Crystal record: Zr4MgSiC2 (P-6m2)

This crystal was built from Zr4InSiC2 (P-6m2) by replacing In by Mg.

Method
Structure relaxed by PBEsol in our DFT code. Also run on that structure: the hybrid HSE06 (our DFT code). Relaxed separately: the machine-learned potential SevenNet-0 and r2SCAN (our DFT code).

Computing times, on virtual CPUs of a shared AMD EPYC server
Method | k-points | One run
PBEsol (our DFT code) | 12×12×3 | 31 s on 1 CPU
r2SCAN (our DFT code) | 12×12×3 | 58 s on 1 CPU
SCAN+rVV10 (VASP) | 12×12×3 | not given
HSE06 (our DFT code) | 10×10×3 | 71 s on 4 CPUs
SevenNet-0 | n/a | under 1 s on 1 CPU
One run is the wall time to compute the 8-atom cell from scratch, at fixed geometry with those k-points, plus any analysis of its bands, orbitals and charges, which differs between methods.

PBEsol: This metal's shear constants change too much with the k-mesh or smearing to give. The formation energy's elemental references include diamond-cubic C. HSE06 tends to make a metal's bands too wide and its moments too large, so a GGA is often nearer to measurement. The density of states is a broadened average over interpolated bands, and can be 20% or more from the value at the Fermi level itself.

Structure
The crystal is hexagonal, P-6m2 (No. 187), with a = 3.292 Å, c = 14.665 Å. Its sites are C 2h (1/3, 2/3, 0.2685); Si 1b (0, 0, 1/2); Zr 2i (2/3, 1/3, 0.3564), 2g (0, 0, 0.1846); Mg 1e (2/3, 1/3, 0).

Properties
Property | Method and value
Formation energy (eV/atom) | PBEsol gives −0.676, SevenNet-0 gives −0.661, r2SCAN gives −0.714
Volume per atom (Å³) | PBEsol gives 17.21, SevenNet-0 gives 17.80, r2SCAN gives 17.69
Bulk modulus (GPa) | PBEsol gives 114, SevenNet-0 gives 102
Density of states at E_F (states/eV per atom) | PBEsol gives 0.59, HSE06 gives 0.36, r2SCAN gives 0.53
Highest phonon at Γ (cm⁻¹) | PBEsol gives 571, SevenNet-0 gives 488

It has no band gap in PBEsol, and the states at the Fermi level are mainly Zr d. It has none in HSE06 either.

Stability
At 0 K, SevenNet-0 finds it unstable, with imaginary vibration in a supercell of 32 atoms (down to 109i cm⁻¹).